Computed properties of Gd2GaAlO6 (C2/m)

This crystal was built from In2GaAlO6 (Cm; itself made from Ga2O3 by substitution) by replacing In by Gd.

How was it computed?
VASP relaxed the cell in PBEsol, with PBE PAW potentials (O, Al, Ga_d, Gd), a 520 eV cutoff, Gaussian smearing of 0.02 eV. A copy was also relaxed with the machine-learned potential MACE-MPA-0.

Computing times, on virtual CPUs of a shared server
Method | k-points | One run
PBEsol (VASP) | 7×4×7 | 8.2 min on 16 CPUs
MACE-MPA-0 | n/a | under 1 s on 1 CPU
One run is the wall time to compute the 10-atom cell from scratch, at fixed geometry with those k-points, plus any analysis of its bands, orbitals and charges, which differs between methods.

A machine-learned potential finds that this structure, once disturbed, distorts and gains at least 108 meV per atom. PBEsol: The 4f electrons are frozen in the core as in Lu3+, so there are no 4f levels or moments; without U the 4f levels lie too near the Fermi level. Bulk Gd2GaAlO6 was computed with parallel spins. At its relaxed geometry under PBEsol, one antiparallel start ends within 15 meV per magnetic atom, so the true order is left open.

Where are the atoms?
data_Gd2GaAlO6
_symmetry_space_group_name_H-M 'C2/m'
_symmetry_Int_Tables_number 12
_cell_length_a 11.575
_cell_length_b 3.215
_cell_length_c 6.219
_cell_angle_alpha 90
_cell_angle_beta 92.51
_cell_angle_gamma 90
loop_
_atom_site_label
_atom_site_fract_x
_atom_site_fract_y
_atom_site_fract_z
O1 0.3659 0 0.5089
O2 0.6573 0 0.0161
O3 0.0059 0 0.2012
Al1 0 0.5 0
Ga1 0 0 0.5
Gd1 0.2144 0 0.2456

What does the calculation predict?
Method | Band gap (eV) | Formation energy (eV/atom) | Spin moment per atom (μB) | Volume per atom (Å³)
PBEsol | 2.86 | −2.936 | 1.40 | 11.56
MACE-MPA-0 | n/a | −2.950 | n/a | 12.02

In PBEsol the valence edge is mainly O p; the conduction edge is mainly Gd f.

What is known of its stability?
At 0 K, MACE-MPA-0 finds it unstable, with imaginary vibration at the zone centre (down to 131i cm⁻¹).